Relaxed structures: K2WCl6

In K2WCl6, a fraction x of the Cl atoms was replaced by Br. Every composition used one cell of 9 atoms with 6 of these sites, and the atoms and the lattice relaxed.

K2WBrCl5 (I4mm), unstable to distortion according to a learned potential, relaxed in PBE (GPAW):
{"group": "I4mm", "cell": {"a": 7.076, "c": 10.173}, "sites": [["Br", "2a", 0, 0, 0.7521], ["Cl", "2a", 0, 0, 0.2367], ["Cl", "8c", 0.2376, 0.2376, 0.0012], ["K", "4b", 0, 0.5, 0.2522], ["W", "2a", 0, 0, 0.002]]}

K2WBr3Cl3 (Fmm2), unstable to distortion according to a learned potential, relaxed in r2SCAN (VASP):
{"group": "Fmm2", "cell": {"a": 9.714, "b": 10.391, "c": 10.223}, "sites": [["Br", "4a", 0, 0, 0.7548], ["Br", "8c", 0, 0.2444, 0.0016], ["Cl", "4a", 0, 0, 0.2351], ["Cl", "8d", 0.2417, 0, 0.0007], ["K", "8b", 0.25, 0.25, 0.2516], ["W", "4a", 0, 0, 0.0023]]}

K2WBr3Cl3 (Fmm2), unstable to distortion according to a learned potential, relaxed in PBE (GPAW):
{"group": "Fmm2", "cell": {"a": 10.014, "b": 10.477, "c": 10.332}, "sites": [["Br", "4a", 0, 0, 0.7562], ["Br", "8c", 0, 0.2434, 0.0014], ["Cl", "4a", 0, 0, 0.233], ["Cl", "8d", 0.2366, 0, 0.0014], ["K", "8b", 0.25, 0.25, 0.2515], ["W", "4a", 0, 0, 0.0023]]}

K2WBr5Cl (I4mm), unstable to distortion according to a learned potential, relaxed in r2SCAN (VASP):
{"group": "I4mm", "cell": {"a": 7.376, "c": 10.02}, "sites": [["Br", "2a", 0, 0, 0.7523], ["Br", "8c", 0.2428, 0.2428, 0.0013], ["Cl", "2a", 0, 0, 0.2376], ["K", "4b", 0, 0.5, 0.2512], ["W", "2a", 0, 0, 0.0025]]}

K2WBr5Cl (I4mm), unstable to distortion according to a learned potential, relaxed in PBE (GPAW):
{"group": "I4mm", "cell": {"a": 7.464, "c": 10.275}, "sites": [["Br", "2a", 0, 0, 0.756], ["Br", "8c", 0.2411, 0.2411, 0.0014], ["Cl", "2a", 0, 0, 0.2332], ["K", "4b", 0, 0.5, 0.2513], ["W", "2a", 0, 0, 0.0024]]}

K2WBr6 (Fm-3m), unstable to distortion according to a learned potential, relaxed in r2SCAN (VASP):
{"group": "Fm-3m", "cell": {"a": 10.373}, "sites": [["Br", "24e", 0, 0, 0.2434], ["K", "8c", 0.25, 0.25, 0.25], ["W", "4a", 0, 0, 0]]}
